Relaxed structures: TiCoNiZn

In TiCoNiZn, one Co atom in 8 was replaced by Mn, Cu or Ir. All runs used one cell of 32 atoms, in which the atoms and the lattice relaxed.

TiCoNiZn (I-4m2), relaxed in HSE06:
{"group": "I-4m2", "cell": {"a": 3.906, "c": 6.325}, "sites": [["Co", "2c", 0, 0.5, 0.25], ["Ni", "2d", 0, 0.5, 0.75], ["Ti", "2a", 0, 0, 0], ["Zn", "2b", 0, 0, 0.5]]}

TiCoNiZn (I-4m2), relaxed in HSE12:
{"group": "I-4m2", "cell": {"a": 3.908, "c": 6.287}, "sites": [["Co", "2c", 0, 0.5, 0.25], ["Ni", "2d", 0, 0.5, 0.75], ["Ti", "2a", 0, 0, 0], ["Zn", "2b", 0, 0, 0.5]]}

Mn substituting for Co in TiCoNiZn (I-4m2), 1 in 8, relaxed in r2SCAN:
{"group": "I-4m2", "cell": {"a": 7.895, "c": 12.41}, "sites": [["Co", "2d", 0, 0.5, 0.75], ["Co", "4e", 0, 0, 0.2511], ["Co", "8g", 0.2499, 0.2499, 0.5], ["Mn", "2c", 0, 0.5, 0.25], ["Ni", "2a", 0, 0, 0], ["Ni", "2b", 0, 0, 0.5], ["Ni", "4f", 0, 0.5, 0.003], ["Ni", "8h", 0.2477, 0.2523, 0.75], ["Ti", "8i", 0, 0.2493, 0.1267], ["Ti", "8i", 0, 0.2513, 0.6246], ["Zn", "8i", 0, 0.2494, 0.3744], ["Zn", "8i", 0, 0.2506, 0.8756]]}

Mn substituting for Co in TiCoNiZn (I-4m2), 1 in 8, relaxed in PBEsol:
{"group": "I-4m2", "cell": {"a": 7.781, "c": 12.608}, "sites": [["Co", "2d", 0, 0.5, 0.75], ["Co", "4e", 0, 0, 0.2508], ["Co", "8g", 0.25, 0.25, 0.5], ["Mn", "2c", 0, 0.5, 0.25], ["Ni", "2a", 0, 0, 0], ["Ni", "2b", 0, 0, 0.5], ["Ni", "4f", 0, 0.5, 0.0031], ["Ni", "8h", 0.2479, 0.2521, 0.75], ["Ti", "8i", 0, 0.2496, 0.1269], ["Ti", "8i", 0, 0.2515, 0.6244], ["Zn", "8i", 0, 0.249, 0.3745], ["Zn", "8i", 0, 0.2506, 0.8757]]}

Mn substituting for Co in TiCoNiZn (I-4m2), 1 in 8, relaxed in HSE06:
{"group": "I-4m2", "cell": {"a": 7.903, "c": 12.412}, "sites": [["Co", "2d", 0, 0.5, 0.75], ["Co", "4e", 0, 0, 0.2516], ["Co", "8g", 0.2499, 0.2499, 0], ["Mn", "2c", 0, 0.5, 0.25], ["Ni", "2a", 0, 0, 0], ["Ni", "2b", 0, 0, 0.5], ["Ni", "4f", 0, 0.5, 0.0037], ["Ni", "8h", 0.2469, 0.2531, 0.75], ["Ti", "8i", 0, 0.2486, 0.1269], ["Ti", "8i", 0, 0.2517, 0.6246], ["Zn", "8i", 0, 0.2498, 0.374], ["Zn", "8i", 0, 0.251, 0.8756]]}

Mn substituting for Co in TiCoNiZn (I-4m2), 1 in 8, relaxed in HSE12:
{"group": "I-4m2", "cell": {"a": 7.915, "c": 12.319}, "sites": [["Co", "2b", 0, 0, 0.5], ["Co", "4f", 0, 0.5, 0.0018], ["Co", "8h", 0.2498, 0.2502, 0.75], ["Mn", "2a", 0, 0, 0], ["Ni", "2c", 0, 0.5, 0.25], ["Ni", "2d", 0, 0.5, 0.75], ["Ni", "4e", 0, 0, 0.2473], ["Ni", "8g", 0.247, 0.247, 0.5], ["Ti", "8i", 0, 0.249, 0.3749], ["Ti", "8i", 0, 0.2522, 0.8767], ["Zn", "8i", 0, 0.2491, 0.6255], ["Zn", "8i", 0, 0.25, 0.1243]]}

Cu substituting for Co in TiCoNiZn (I-4m2), 1 in 8, relaxed in r2SCAN:
{"group": "I-4m2", "cell": {"a": 7.791, "c": 12.788}, "sites": [["Co", "2b", 0, 0, 0.5], ["Co", "4f", 0, 0.5, 0.0006], ["Co", "8h", 0.25, 0.25, 0.75], ["Cu", "2a", 0, 0, 0], ["Ni", "2c", 0, 0.5, 0.25], ["Ni", "2d", 0, 0.5, 0.75], ["Ni", "4e", 0, 0, 0.2502], ["Ni", "8g", 0.2497, 0.2497, 0.5], ["Ti", "8i", 0, 0.2504, 0.3758], ["Ti", "8i", 0, 0.2556, 0.8721], ["Zn", "8i", 0, 0.2485, 0.6244], ["Zn", "8i", 0, 0.2494, 0.1253]]}

Cu substituting for Co in TiCoNiZn (I-4m2), 1 in 8, relaxed in PBEsol:
{"group": "I-4m2", "cell": {"a": 7.659, "c": 13.067}, "sites": [["Co", "2d", 0, 0.5, 0.75], ["Co", "4e", 0, 0, 0.2504], ["Co", "8g", 0.25, 0.25, 0], ["Cu", "2c", 0, 0.5, 0.25], ["Ni", "2a", 0, 0, 0], ["Ni", "2b", 0, 0, 0.5], ["Ni", "4f", 0, 0.5, 0], ["Ni", "8h", 0.2497, 0.2503, 0.25], ["Ti", "8i", 0, 0.2443, 0.1217], ["Ti", "8i", 0, 0.2493, 0.6256], ["Zn", "8i", 0, 0.2506, 0.3756], ["Zn", "8i", 0, 0.2517, 0.8745]]}

Cu substituting for Co in TiCoNiZn (I-4m2), 1 in 8, relaxed in HSE06:
{"group": "I-4m2", "cell": {"a": 7.828, "c": 12.713}, "sites": [["Co", "2b", 0, 0, 0.5], ["Co", "4f", 0, 0.5, 0.0006], ["Co", "8h", 0.2498, 0.2502, 0.75], ["Cu", "2a", 0, 0, 0], ["Ni", "2c", 0, 0.5, 0.25], ["Ni", "2d", 0, 0.5, 0.75], ["Ni", "4e", 0, 0, 0.2511], ["Ni", "8g", 0.2494, 0.2494, 0.5], ["Ti", "8i", 0, 0.2509, 0.3763], ["Ti", "8i", 0, 0.2567, 0.8712], ["Zn", "8i", 0, 0.2482, 0.6242], ["Zn", "8i", 0, 0.2494, 0.1258]]}

Cu substituting for Co in TiCoNiZn (I-4m2), 1 in 8, relaxed in HSE12:
{"group": "I-4m2", "cell": {"a": 7.879, "c": 12.487}, "sites": [["Co", "2d", 0, 0.5, 0.75], ["Co", "4e", 0, 0, 0.2507], ["Co", "8g", 0.25, 0.25, 0.5], ["Cu", "2c", 0, 0.5, 0.25], ["Ni", "2a", 0, 0, 0], ["Ni", "2b", 0, 0, 0.5], ["Ni", "4f", 0, 0.5, 0.5033], ["Ni", "8h", 0.2491, 0.2509, 0.75], ["Ti", "8i", 0, 0.2429, 0.1218], ["Ti", "8i", 0, 0.2487, 0.6267], ["Zn", "8i", 0, 0.251, 0.3758], ["Zn", "8i", 0, 0.2516, 0.8738]]}

Ir substituting for Co in TiCoNiZn (I-4m2), 1 in 8, relaxed in r2SCAN:
{"group": "I-4m2", "cell": {"a": 7.795, "c": 12.868}, "sites": [["Co", "2d", 0, 0.5, 0.75], ["Co", "4e", 0, 0, 0.2501], ["Co", "8g", 0.2492, 0.2492, 0], ["Ir", "2c", 0, 0.5, 0.25], ["Ni", "2a", 0, 0, 0], ["Ni", "2b", 0, 0, 0.5], ["Ni", "4f", 0, 0.5, 0.5001], ["Ni", "8h", 0.249, 0.251, 0.75], ["Ti", "8i", 0, 0.2455, 0.1225], ["Ti", "8i", 0, 0.2514, 0.6254], ["Zn", "8i", 0, 0.2451, 0.3784], ["Zn", "8i", 0, 0.2509, 0.8745]]}

Ir substituting for Co in TiCoNiZn (I-4m2), 1 in 8, relaxed in PBEsol:
{"group": "I-4m2", "cell": {"a": 7.695, "c": 13.039}, "sites": [["Co", "2d", 0, 0.5, 0.75], ["Co", "4e", 0, 0, 0.25], ["Co", "8g", 0.2492, 0.2492, 0], ["Ir", "2c", 0, 0.5, 0.25], ["Ni", "2a", 0, 0, 0], ["Ni", "2b", 0, 0, 0.5], ["Ni", "4f", 0, 0.5, 0.5003], ["Ni", "8h", 0.2491, 0.2509, 0.75], ["Ti", "8i", 0, 0.2457, 0.1224], ["Ti", "8i", 0, 0.2513, 0.6255], ["Zn", "8i", 0, 0.2453, 0.3784], ["Zn", "8i", 0, 0.2509, 0.8745]]}

Ir substituting for Co in TiCoNiZn (I-4m2), 1 in 8, relaxed in HSE06:
{"group": "I-4m2", "cell": {"a": 7.836, "c": 12.749}, "sites": [["Co", "2d", 0, 0.5, 0.75], ["Co", "4e", 0, 0, 0.2506], ["Co", "8g", 0.2488, 0.2488, 0], ["Ir", "2c", 0, 0.5, 0.25], ["Ni", "2a", 0, 0, 0], ["Ni", "2b", 0, 0, 0.5], ["Ni", "4f", 0, 0.5, 0.0012], ["Ni", "8h", 0.2488, 0.2512, 0.75], ["Ti", "8i", 0, 0.2452, 0.1229], ["Ti", "8i", 0, 0.2519, 0.6252], ["Zn", "8i", 0, 0.2451, 0.3781], ["Zn", "8i", 0, 0.251, 0.8747]]}

Ir substituting for Co in TiCoNiZn (I-4m2), 1 in 8, relaxed in HSE12:
{"group": "I-4m2", "cell": {"a": 7.841, "c": 12.668}, "sites": [["Co", "2d", 0, 0.5, 0.75], ["Co", "4e", 0, 0, 0.2512], ["Co", "8g", 0.2486, 0.2486, 0], ["Ir", "2c", 0, 0.5, 0.25], ["Ni", "2a", 0, 0, 0], ["Ni", "2b", 0, 0, 0.5], ["Ni", "4f", 0, 0.5, 0.0024], ["Ni", "8h", 0.2486, 0.2514, 0.75], ["Ti", "8i", 0, 0.2448, 0.1231], ["Ti", "8i", 0, 0.2523, 0.625], ["Zn", "8i", 0, 0.2452, 0.378], ["Zn", "8i", 0, 0.2511, 0.8748]]}
